Relaxed structures: VIr

In VIr, every Ir atom was replaced by Cu or Rh. Each began in the structure of VIr, and the atoms and the lattice relaxed within its symmetry.

VIr (Cmmm), relaxed in LDA (GPAW):
{"group": "Cmmm", "cell": {"a": 5.737, "b": 6.622, "c": 2.754}, "sites": [["Ir", "4j", 0, 0.2852, 0.5], ["V", "4g", 0.2037, 0, 0]]}

VCu (Cmmm), unstable to distortion according to a learned potential, relaxed in r2SCAN (VASP):
{"group": "Cmmm", "cell": {"a": 6.237, "b": 6.359, "c": 2.524}, "sites": [["Cu", "4j", 0, 0.304, 0.5], ["V", "4g", 0.1967, 0, 0]]}

VCu (Cmmm), unstable to distortion according to a learned potential, relaxed in PBEsol (VASP):
{"group": "Cmmm", "cell": {"a": 6.227, "b": 6.329, "c": 2.496}, "sites": [["Cu", "4j", 0, 0.3039, 0.5], ["V", "4g", 0.1966, 0, 0]]}

VCu (Cmmm), unstable to distortion according to a learned potential, relaxed in LDA (GPAW):
{"group": "Cmmm", "cell": {"a": 6.177, "b": 6.268, "c": 2.465}, "sites": [["Cu", "4j", 0, 0.3038, 0.5], ["V", "4g", 0.1969, 0, 0]]}

VRh (Cmmm), relaxed in LDA (GPAW):
{"group": "Cmmm", "cell": {"a": 5.76, "b": 6.559, "c": 2.73}, "sites": [["Rh", "4j", 0, 0.2871, 0.5], ["V", "4g", 0.2032, 0, 0]]}

VCu (Cmmm), held on the lattice of VIr, relaxed in r2SCAN (VASP):
{"group": "Cmmm", "cell": {"a": 5.747, "b": 6.737, "c": 2.816}, "sites": [["Cu", "4j", 0, 0.2947, 0.5], ["V", "4g", 0.1997, 0, 0]]}

VCu (Cmmm), held on the lattice of VIr, relaxed in PBEsol (VASP):
{"group": "Cmmm", "cell": {"a": 5.761, "b": 6.68, "c": 2.781}, "sites": [["Cu", "4j", 0, 0.2959, 0.5], ["V", "4g", 0.1977, 0, 0]]}

VCu (Cmmm), held on the lattice of VIr, relaxed in LDA (GPAW):
{"group": "Cmmm", "cell": {"a": 5.737, "b": 6.621, "c": 2.753}, "sites": [["Cu", "4j", 0, 0.2971, 0.5], ["V", "4g", 0.1969, 0, 0]]}
